Relaxed structures: Rb2PtI6

One point defect at a time was put into Rb2PtI6: I vacancy; I-on-Pt antisite; Cu interstitial. The perfect cell has 36 atoms. Its lattice was held, and the atoms relaxed.

A neutral I vacancy in Rb2PtI6 (Fm-3m), 36-atom cell, spin-polarized, relaxed in PBEsol (VASP):
{"group": "P4mm", "cell": {"a": 11.144, "c": 11.144}, "sites": [["I", "1a", 0, 0, 0.2374], ["I", "1a", 0, 0, 0.7567], ["I", "1b", 0.5, 0.5, 0.7516], ["I", "2c", 0, 0.5, 0.2576], ["I", "2c", 0, 0.5, 0.7369], ["I", "4e", 0, 0.2396, 0.9964], ["I", "4e", 0, 0.2596, 0.4985], ["I", "4f", 0.2411, 0.5, 0.4973], ["I", "4f", 0.2648, 0.5, 0.0168], ["Pt", "1a", 0, 0, 0.9967], ["Pt", "1b", 0.5, 0.5, 0.9954], ["Pt", "2c", 0, 0.5, 0.4971], ["Rb", "4d", 0.242, 0.242, 0.2505], ["Rb", "4d", 0.2505, 0.2505, 0.7501]]}

A neutral I-on-Pt antisite in Rb2PtI6 (Fm-3m), 36-atom cell, relaxed in PBEsol (VASP):
{"group": "Pm-3m", "cell": {"a": 11.144}, "sites": [["I", "1a", 0, 0, 0], ["I", "6e", 0, 0, 0.2676], ["I", "6f", 0.2392, 0.5, 0.5], ["I", "12h", 0, 0.2597, 0.5], ["Pt", "3c", 0, 0.5, 0.5], ["Rb", "8g", 0.2539, 0.2539, 0.2539]]}

A neutral Cu interstitial in Rb2PtI6 (Fm-3m), 36-atom cell, relaxed in PBEsol (VASP):
{"group": "Pm-3m", "cell": {"a": 11.144}, "sites": [["Cu", "1b", 0.5, 0.5, 0.5], ["I", "6e", 0, 0, 0.2395], ["I", "6f", 0.2477, 0.5, 0.5], ["I", "12h", 0, 0.2612, 0.5], ["Pt", "1a", 0, 0, 0], ["Pt", "3c", 0, 0.5, 0.5], ["Rb", "8g", 0.2478, 0.2478, 0.2478]]}
